Relaxed structures: NiBrI

In NiBrI, one I atom in 8 was replaced by Cl, Se or Te. All runs used one cell of 24 atoms, in which the atoms and the lattice relaxed.

Cl substituting for I in NiBrI (R3m), 1 in 8, spin-polarized, relaxed in PBE+D3(BJ) (VASP):
{"group": "R3m", "cell": {"a": 7.506, "c": 36.577}, "sites": [["Br", "3a", 0, 0, 0.3724], ["Br", "3a", 0, 0, 0.8702], ["Br", "9b", 0.1671, 0.3342, 0.2055], ["Br", "9b", 0.1673, 0.3346, 0.7062], ["Cl", "3a", 0, 0, 0.1343], ["I", "3a", 0, 0, 0.6262], ["I", "9b", 0.0002, 0.5001, 0.626], ["I", "9b", 0.0007, 0.5004, 0.1252], ["Ni", "3a", 0, 0, 0.0015], ["Ni", "3a", 0, 0, 0.5007], ["Ni", "9b", 0.1667, 0.3335, 0.3349], ["Ni", "9b", 0.1706, 0.3412, 0.8338]]}

Se substituting for I in NiBrI (R3m), 1 in 8, spin-polarized, relaxed in PBE+D3(BJ) (VASP):
{"group": "R3m", "cell": {"a": 7.471, "c": 36.522}, "sites": [["Br", "3a", 0, 0, 0.3702], ["Br", "3a", 0, 0, 0.8727], ["Br", "9b", 0.1672, 0.3343, 0.706], ["Br", "9b", 0.1672, 0.3345, 0.2065], ["I", "3a", 0, 0, 0.126], ["I", "9b", 0.0004, 0.5002, 0.1259], ["I", "9b", 0.0016, 0.5008, 0.6253], ["Ni", "3a", 0, 0, 0.0014], ["Ni", "3a", 0, 0, 0.5018], ["Ni", "9b", 0.1668, 0.3335, 0.8351], ["Ni", "9b", 0.1729, 0.3458, 0.333], ["Se", "3a", 0, 0, 0.6324]]}

Te substituting for I in NiBrI (R3m), 1 in 8, spin-polarized, relaxed in PBE+D3(BJ) (VASP):
{"group": "R3m", "cell": {"a": 7.507, "c": 36.498}, "sites": [["Br", "3a", 0, 0, 0.1281], ["Br", "3a", 0, 0, 0.6271], ["Br", "9b", 0.0008, 0.5004, 0.6269], ["Br", "9b", 0.1669, 0.3337, 0.461], ["I", "3a", 0, 0, 0.3738], ["I", "9b", 0.1668, 0.3336, 0.7071], ["I", "9b", 0.1669, 0.3338, 0.2076], ["Ni", "3a", 0, 0, 0.4985], ["Ni", "3a", 0, 0, 0.9982], ["Ni", "9b", 0.004, 0.502, 0.4996], ["Ni", "9b", 0.1667, 0.3334, 0.3316], ["Te", "3a", 0, 0, 0.8726]]}
